Relaxed structures: CsRbS

In CsRbS, every Rb atom was replaced by Li, Na or K. Each began in the structure of CsRbS, and the atoms and the lattice relaxed within its symmetry.

CsRbS (R-3m), relaxed in PBEsol+D3(BJ) (GPAW):
{"group": "R-3m", "cell": {"a": 5.428, "c": 26.866}, "sites": [["Cs", "6c", 0, 0, 0.1249], ["Rb", "6c", 0, 0, 0.3741], ["S", "6c", 0, 0, 0.2538]]}

CsRbS (R-3m), relaxed in mBEEF (VASP):
{"group": "R-3m", "cell": {"a": 5.663, "c": 28.095}, "sites": [["Cs", "6c", 0, 0, 0.1237], ["Rb", "6c", 0, 0, 0.3733], ["S", "6c", 0, 0, 0.2543]]}

CsLiS (R-3m), relaxed in mBEEF (VASP):
{"group": "R-3m", "cell": {"a": 4.489, "c": 31.919}, "sites": [["Cs", "6c", 0, 0, 0.1088], ["Li", "6c", 0, 0, 0.3569], ["S", "6c", 0, 0, 0.2835]]}

CsNaS (R-3m), relaxed in mBEEF (VASP):
{"group": "R-3m", "cell": {"a": 4.904, "c": 30.195}, "sites": [["Cs", "6c", 0, 0, 0.1159], ["Na", "6c", 0, 0, 0.3628], ["S", "6c", 0, 0, 0.2725]]}

CsKS (R-3m), relaxed in PBEsol+D3(BJ) (GPAW):
{"group": "R-3m", "cell": {"a": 5.278, "c": 26.701}, "sites": [["Cs", "6c", 0, 0, 0.1247], ["K", "6c", 0, 0, 0.3724], ["S", "6c", 0, 0, 0.2574]]}

CsKS (R-3m), relaxed in mBEEF (VASP):
{"group": "R-3m", "cell": {"a": 5.488, "c": 28.008}, "sites": [["Cs", "6c", 0, 0, 0.1226], ["K", "6c", 0, 0, 0.3711], ["S", "6c", 0, 0, 0.2583]]}

CsKS (R-3m), held on the lattice of CsRbS, relaxed in PBEsol (Quantum ESPRESSO):
{"group": "R-3m", "cell": {"a": 5.525, "c": 27.331}, "sites": [["Cs", "6c", 0, 0, 0.1228], ["K", "6c", 0, 0, 0.3719], ["S", "6c", 0, 0, 0.2567]]}

CsKS (R-3m), held on the lattice of CsRbS, relaxed in mBEEF (VASP):
{"group": "R-3m", "cell": {"a": 5.662, "c": 28.104}, "sites": [["Cs", "6c", 0, 0, 0.1212], ["K", "6c", 0, 0, 0.3709], ["S", "6c", 0, 0, 0.258]]}
